Relaxed structures: CuAu7

The amount of Ni in CuAu7 was varied, by putting it in place of one Au atom (next to 12 Au) in cells of 32 and 8 atoms. In each cell the atoms and the lattice relaxed.

CuAu7 (Fm-3m), relaxed in LDA (Quantum ESPRESSO):
{"group": "Fm-3m", "cell": {"a": 7.992}, "sites": [["Au", "4a", 0, 0, 0], ["Au", "24d", 0, 0.25, 0.25], ["Cu", "4b", 0, 0, 0.5]]}

CuAu7 (Fm-3m), relaxed in r2SCAN (GPAW):
{"group": "Fm-3m", "cell": {"a": 8.192}, "sites": [["Au", "4a", 0, 0, 0], ["Au", "24d", 0, 0.25, 0.25], ["Cu", "4b", 0, 0, 0.5]]}

CuAu7 (Fm-3m), relaxed in optB88-vdW (SIESTA):
{"group": "Fm-3m", "cell": {"a": 8.28}, "sites": [["Au", "4a", 0, 0, 0], ["Au", "24d", 0, 0.25, 0.25], ["Cu", "4b", 0, 0, 0.5]]}

Ni substituting for Au (next to 12 Au) in CuAu7 (Fm-3m), 3.57% Ni, relaxed in PBE (VASP):
{"group": "Pm-3m", "cell": {"a": 8.181}, "sites": [["Au", "3c", 0, 0.5, 0.5], ["Au", "12i", 0, 0.2454, 0.2454], ["Au", "12j", 0.249, 0.249, 0.5], ["Cu", "1b", 0.5, 0.5, 0.5], ["Cu", "3d", 0, 0, 0.5], ["Ni", "1a", 0, 0, 0]]}

Ni substituting for Au (next to 12 Au) in CuAu7 (Fm-3m), 3.57% Ni, relaxed in optB88-vdW (SIESTA):
{"group": "Pm-3m", "cell": {"a": 8.243}, "sites": [["Au", "3c", 0, 0.5, 0.5], ["Au", "12i", 0, 0.2452, 0.2452], ["Au", "12j", 0.2488, 0.2488, 0.5], ["Cu", "1b", 0.5, 0.5, 0.5], ["Cu", "3d", 0, 0, 0.5], ["Ni", "1a", 0, 0, 0]]}

Ni substituting for Au (next to 12 Au) in CuAu7 (Fm-3m), 14.3% Ni, relaxed in PBE (VASP):
{"group": "Fm-3m", "cell": {"a": 8.06}, "sites": [["Au", "24d", 0, 0.25, 0.25], ["Cu", "4b", 0, 0, 0.5], ["Ni", "4a", 0, 0, 0]]}

Ni substituting for Au (next to 12 Au) in CuAu7 (Fm-3m), 14.3% Ni, relaxed in LDA (Quantum ESPRESSO):
{"group": "Fm-3m", "cell": {"a": 7.844}, "sites": [["Au", "24d", 0, 0.25, 0.25], ["Cu", "4b", 0, 0, 0.5], ["Ni", "4a", 0, 0, 0]]}

Ni substituting for Au (next to 12 Au) in CuAu7 (Fm-3m), 14.3% Ni, relaxed in r2SCAN (GPAW):
{"group": "Fm-3m", "cell": {"a": 8.035}, "sites": [["Au", "24d", 0, 0.25, 0.25], ["Cu", "4b", 0, 0, 0.5], ["Ni", "4a", 0, 0, 0]]}

Ni substituting for Au (next to 12 Au) in CuAu7 (Fm-3m), 14.3% Ni, relaxed in optB88-vdW (SIESTA):
{"group": "Fm-3m", "cell": {"a": 8.124}, "sites": [["Au", "24d", 0, 0.25, 0.25], ["Cu", "4b", 0, 0, 0.5], ["Ni", "4a", 0, 0, 0]]}
